Tetragonal Y2Pd2Ga from first principles

The starting structure is a calculated one from the Alexandria database (agm002276018).

Structure relaxed by r2SCAN in a DFT program. Also run on that structure: the hybrid HSE06. Relaxed separately: PBEsol and the machine-learned potential PET-OMAD-S.

Computing times, on virtual CPUs of a shared Intel Xeon server
Method | k-points | One run
r2SCAN | 4×4×9 | 76 s on 1 CPU
PBEsol | 4×4×9 | 70 s on 1 CPU
r2SCAN+D3(BJ)-ATM | 4×4×9 | 71 s on 1 CPU
HSE06 | 4×4×9 | 2.8 min on 6 CPUs
HISS | 4×4×9 | 2.3 min on 6 CPUs
PET-OMAD-S | n/a | under 1 s on 1 CPU
One run is the wall time to compute the 10-atom cell from scratch, at fixed geometry with those k-points, plus any analysis of its bands, orbitals and charges, which differs between methods.

HSE06 tends to make a metal's bands too wide and its moments too large, so a GGA is often nearer to measurement. The density of states is a broadened average over interpolated bands, and can be 20% or more from the value at the Fermi level itself.

The crystal is tetragonal (P4/mbm). Its primitive cell in extended XYZ format, in Å:
10
Lattice="7.541 0 0 0 7.541 0 0 0 3.6894" pbc="T T T"
Ga 0 0 1.845
Ga 3.77 3.77 1.845
Y 1.343 5.114 0
Y 6.198 2.427 0
Y 2.427 1.343 0
Y 5.114 6.198 0
Pd 2.803 6.574 1.845
Pd 4.738 0.967 1.845
Pd 0.967 2.803 1.845
Pd 6.574 4.738 1.845

At 0 K, PBEsol finds no imaginary vibration at the zone centre.

Property | r2SCAN | HSE06 | PBEsol | PET-OMAD-S
Formation energy (eV/atom) | −0.875 | n/a | −0.831 | −0.849
Volume per atom (Å³) | 20.98 | n/a | 20.39 | 20.30
Bulk modulus (GPa) | n/a | n/a | 96 | 91
Density of states at E_F (states/eV per atom) | 0.46 | 0.34 | 0.53 | n/a
Shear modulus (GPa) | n/a | n/a | 29 | 34
Debye temperature from elasticity (K) | n/a | n/a | 241 | 261

It has no band gap in r2SCAN. It has none in HSE06 or HISS either. With 6×6×12 k-points in place of 4×4×9, r2SCAN gives a density of states at E_F of 0.50 states/eV per atom.